Computed properties of TiMoS4 (Cm)

The starting structure is that of MoS2 (R3m), with half of the Mo replaced by Ti in one ordered arrangement.

How was it computed?
The geometry is from PBE+D3(BJ) (GPAW, 550 eV cutoff) under symmetry constraints.

Computing times, on virtual CPUs of a shared server
Method | k-points | One run
PBE+D3(BJ) (GPAW) | 12×7×12 | 6.2 min on 8 CPUs
One run is the wall time to compute the 6-atom cell from scratch, at fixed geometry with those k-points, plus any analysis of its bands, orbitals and charges, which differs between methods.

The density of states is a broadened average over interpolated bands, and can be 20% or more from the value at the Fermi level itself. The formation energy's elemental references include the S8 molecule. The k-mesh alone can make changes of about 3% in the density of states, so its trend here is hardly resolved.

Where are the atoms?
data_TiMoS4
_symmetry_space_group_name_H-M 'Cm'
_symmetry_Int_Tables_number 8
_cell_length_a 11.681
_cell_length_b 3.203
_cell_length_c 5.634
_cell_angle_alpha 90
_cell_angle_beta 99.81
_cell_angle_gamma 90
loop_
_atom_site_label
_atom_site_fract_x
_atom_site_fract_y
_atom_site_fract_z
S1 0.868 0 0.2896
S2 0.1331 0 0.3839
S3 0.3667 0 0.7843
S4 0.633 0 0.8796
Ti1 0.0003 0 0.9958
Mo1 0.5009 0 0.5008

What does the calculation predict?
Method | Formation energy (eV/atom) | Volume per atom (Å³) | Density of states at E_F (states/eV per atom)
PBE+D3(BJ) | −1.086 | 17.31 | 0.57

It has no band gap in PBE+D3(BJ), and the states at the Fermi level are mainly Mo d, S p and Ti d.

What is known of its stability?
At 0 K, local-orbital LDA in the program CP2K finds no imaginary vibration at the zone centre.